Relaxed structures: EuGa4

Films of EuGa4 with (100) faces were cut to different thicknesses. Each has the bulk's composition, and bare surfaces. The in-plane lattice was held at the bulk's, and all atoms relaxed.

EuGa4 (I4/mmm), spin-polarized, relaxed in PBEsol:
{"group": "I4/mmm", "cell": {"a": 4.331, "c": 10.438}, "sites": [["Eu", "2a", 0, 0, 0], ["Ga", "4d", 0, 0.5, 0.25], ["Ga", "4e", 0, 0, 0.3834]]}

EuGa4 (I4/mmm), spin-polarized, relaxed in r2SCAN:
{"group": "I4/mmm", "cell": {"a": 4.374, "c": 10.533}, "sites": [["Eu", "2a", 0, 0, 0], ["Ga", "4d", 0, 0.5, 0.25], ["Ga", "4e", 0, 0, 0.383]]}

The (100) surface of EuGa4 (I4/mmm), 4.3 Å film, spin-polarized, relaxed in PBEsol:
10
Lattice="10.4376 0 0 0 4.3315 0 0 0 15.1622" pbc="T T F"
Ga 2.785 0 6.288
Ga 7.653 0 6.288
Ga 1.362 2.166 6.485
Ga 9.076 2.166 6.485
Eu 5.219 2.166 6.756
Eu 0 0 8.406
Ga 3.857 0 8.677
Ga 6.581 0 8.677
Ga 2.434 2.166 8.874
Ga 8.004 2.166 8.874

The (100) surface of EuGa4 (I4/mmm), 4.3 Å film, spin-polarized, relaxed in r2SCAN:
10
Lattice="10.5318 0 0 0 4.3745 0 0 0 15.1622" pbc="T T F"
Ga 2.731 0 6.332
Ga 7.8 0 6.332
Ga 1.328 2.187 6.482
Ga 9.204 2.187 6.482
Eu 5.266 2.187 6.642
Eu 0 0 8.521
Ga 3.938 0 8.681
Ga 6.593 0 8.681
Ga 2.535 2.187 8.831
Ga 7.997 2.187 8.831

The (100) surface of EuGa4 (I4/mmm), 6.5 Å film, spin-polarized, relaxed in PBEsol:
15
Lattice="10.4376 0 0 0 4.3315 0 0 0 17.3243" pbc="T T F"
Ga 2.69 0 6.294
Ga 7.747 0 6.294
Ga 1.28 2.166 6.367
Ga 9.157 2.166 6.367
Eu 5.219 2.166 6.578
Eu 0 0 8.662
Ga 3.925 0 8.662
Ga 6.512 0 8.662
Ga 2.453 2.166 8.662
Ga 7.984 2.166 8.662
Eu 5.219 2.166 10.746
Ga 2.69 0 11.03
Ga 7.747 0 11.03
Ga 1.28 2.166 10.957
Ga 9.157 2.166 10.957

The (100) surface of EuGa4 (I4/mmm), 6.5 Å film, spin-polarized, relaxed in r2SCAN:
15
Lattice="10.5318 0 0 0 4.3745 0 0 0 17.3243" pbc="T T F"
Ga 2.677 0 6.29
Ga 7.855 0 6.29
Ga 1.285 2.187 6.366
Ga 9.247 2.187 6.366
Eu 5.266 2.187 6.519
Eu 0 0 8.662
Ga 3.964 0 8.662
Ga 6.568 0 8.662
Ga 2.487 2.187 8.662
Ga 8.045 2.187 8.662
Eu 5.266 2.187 10.805
Ga 2.677 0 11.035
Ga 7.855 0 11.035
Ga 1.285 2.187 10.958
Ga 9.247 2.187 10.958

The (100) surface of EuGa4 (I4/mmm), 8.6 Å film, spin-polarized, relaxed in PBEsol:
20
Lattice="10.4376 0 0 0 4.3315 0 0 0 19.4865" pbc="T T F"
Ga 2.699 0 6.272
Ga 7.739 0 6.272
Ga 1.276 2.166 6.383
Ga 9.162 2.166 6.383
Eu 5.219 2.166 6.576
Eu 0 0 8.648
Ga 3.967 0 8.612
Ga 6.47 0 8.612
Ga 2.53 2.166 8.623
Ga 7.907 2.166 8.623
Eu 5.219 2.166 10.839
Ga 2.688 0 10.864
Ga 7.749 0 10.864
Ga 1.251 2.166 10.875
Ga 9.186 2.166 10.875
Eu 0 0 12.91
Ga 3.943 0 13.104
Ga 6.495 0 13.104
Ga 2.52 2.166 13.214
Ga 7.917 2.166 13.214

The (100) surface of EuGa4 (I4/mmm), 8.6 Å film, spin-polarized, relaxed in r2SCAN:
20
Lattice="10.5318 0 0 0 4.3745 0 0 0 19.4865" pbc="T T F"
Ga 2.674 0 6.261
Ga 7.858 0 6.261
Ga 1.283 2.187 6.381
Ga 9.249 2.187 6.381
Eu 5.266 2.187 6.494
Eu 0 0 8.638
Ga 4.001 0 8.587
Ga 6.531 0 8.587
Ga 2.562 2.187 8.627
Ga 7.97 2.187 8.627
Eu 5.266 2.187 10.848
Ga 2.704 0 10.86
Ga 7.828 0 10.86
Ga 1.265 2.187 10.899
Ga 9.267 2.187 10.899
Eu 0 0 12.992
Ga 3.983 0 13.106
Ga 6.549 0 13.106
Ga 2.592 2.187 13.225
Ga 7.94 2.187 13.225
